Zr4Rh4In3Ga (Imm2)

Zr4Rh4In3Ga was modelled from ZrRhGa (P-62m) by relaxing it anew from a structure of space group P-6m2, then replacing 75% of the Ga by In in an ordered pattern.

Our DFT code relaxed the cell in r2SCAN, with our DFT code's soft PAW datasets, plane waves to 500 eV, Gaussian smearing of 0.1 eV. That geometry also served for the hybrid HSE06 (our DFT code). A copy was also relaxed with PBEsol (our DFT code).

Computing times, on virtual CPUs of a shared AMD EPYC server
Method | k-points | One run
r2SCAN (our DFT code) | 7×7×7 | 4.2 min on 1 CPU
r2SCAN (VASP) | 7×7×7 | not given
PBEsol (our DFT code) | 7×7×7 | 2.3 min on 1 CPU
LAK (VASP) | 7×7×7 | not given
MVS (VASP) | 7×7×7 | not given
HSE06 (our DFT code) | 7×7×7 | 2.4 min on 16 CPUs
One run is the wall time to compute the 12-atom cell from scratch, at fixed geometry with those k-points, plus any analysis of its bands, orbitals and charges, which differs between methods.

HSE06 tends to make a metal's bands too wide and its moments too large, so a GGA is often nearer to measurement. The density of states is a broadened average over interpolated bands, and can be 20% or more from the value at the Fermi level itself.

The crystal is orthorhombic (Imm2). Its primitive cell in POSCAR format:
Zr4Rh4In3Ga
1.0
4.5223 0 0
-2.2612 3.978 6.112
-2.2612 -3.978 6.112
In Ga Zr Rh
3 1 4 4
Direct
0.6303 0.2953 0.9652
0.875 0.5423 0.2077
0.1197 0.7848 0.4547
0.375 0.0436 0.7064
0.9971 0.0075 0.9866
0.2505 0.2354 0.2656
0.4995 0.4844 0.5146
0.7529 0.7634 0.7425
0.1233 0.4571 0.7895
0.375 0.7286 0.0214
0.6267 0.9605 0.2929
0.875 0.1972 0.5528

Property | Method and value
Formation energy (eV/atom) | r2SCAN gives −0.595, PBEsol gives −0.549
Volume per atom (Å³) | r2SCAN gives 18.33, PBEsol gives 17.79
Bulk modulus (GPa) | PBEsol gives 145
Density of states within 0.4 eV of E_F (states/eV per atom) | r2SCAN gives 0.69, HSE06 gives 0.56, PBEsol gives 0.72

It has no band gap in r2SCAN, and the states at the Fermi level are mainly Zr d and Rh d. It has none in HSE06 either.

At 0 K, PBEsol finds no imaginary vibration at the zone centre. Its r2SCAN energy of mixing from ZrRhGa and ZrRhIn in the P-6m2 structure is +8 meV/atom.